Relaxed structures: GeF2

In GeF2, every F atom was replaced by H, Cl or Br. Each began in the structure of GeF2, and the atoms and the lattice relaxed within its symmetry.

GeF2 (P212121), relaxed in BEEF-vdW (VASP) (doubtful: it relaxed to a cell whose proportions differ from the given one's by over 8%):
{"group": "P2_12_12_1", "cell": {"a": 5.011, "b": 5.322, "c": 8.468}, "sites": [["F", "4a", 0.0365, 0.6095, 0.5246], ["F", "4a", 0.0843, 0.2488, 0.2839], ["Ge", "4a", 0.218, 0.0168, 0.1268]]}

GeF2 (P212121), relaxed in LDA (GPAW):
{"group": "P2_12_12_1", "cell": {"a": 4.378, "b": 4.974, "c": 7.631}, "sites": [["F", "4a", 0.0389, 0.6063, 0.5403], ["F", "4a", 0.0778, 0.2239, 0.297], ["Ge", "4a", 0.2345, 0.9949, 0.6228]]}

GeH2 (P43212), relaxed in rVV10 (our DFT code):
{"group": "P4_32_12", "cell": {"a": 4.552, "c": 7.605}, "sites": [["Ge", "4a", 0.0336, 0.9664, 0.25], ["H", "8b", 0.1425, 0.7042, 0.3902]]}

GeH2 (P43212), relaxed in BEEF-vdW (VASP):
{"group": "P4_32_12", "cell": {"a": 4.724, "c": 7.967}, "sites": [["Ge", "4a", 0.0537, 0.9464, 0.25], ["H", "8b", 0.1483, 0.6846, 0.3788]]}

GeH2 (P43212), relaxed in LDA (GPAW):
{"group": "P4_32_12", "cell": {"a": 4.338, "c": 7.159}, "sites": [["Ge", "4a", 0.0171, 0.9829, 0.25], ["H", "8b", 0.1389, 0.7135, 0.4013]]}

GeH2 (P43212), relaxed in r2SCAN+rVV10 (our DFT code):
{"group": "P4_32_12", "cell": {"a": 4.465, "c": 7.479}, "sites": [["Ge", "4a", 0.0358, 0.9642, 0.25], ["H", "8b", 0.1404, 0.6964, 0.3882]]}

GeCl2 (P212121), relaxed in rVV10 (our DFT code):
{"group": "P2_12_12_1", "cell": {"a": 5.953, "b": 6.624, "c": 8.215}, "sites": [["Cl", "4a", 0.02, 0.1797, 0.3467], ["Cl", "4a", 0.0208, 0.6332, 0.598], ["Ge", "4a", 0.2367, 0.0244, 0.1247]]}

GeBr2 (P212121), relaxed in rVV10 (our DFT code) (doubtful):
{"group": "P2_12_12_1", "cell": {"a": 6.448, "b": 6.876, "c": 8.221}, "sites": [["Br", "4a", 0.0044, 0.6551, 0.1252], ["Br", "4a", 0.0047, 0.6547, 0.6249], ["Ge", "4a", 0.2494, 0.0005, 0.1241]]}

GeBr2 (P212121), relaxed in LDA (GPAW):
{"group": "P2_12_12_1", "cell": {"a": 6.285, "b": 6.659, "c": 7.897}, "sites": [["Br", "4a", 0.0019, 0.6591, 0.6248], ["Br", "4a", 0.002, 0.6592, 0.1251], ["Ge", "4a", 0.2499, 0.9999, 0.6247]]}
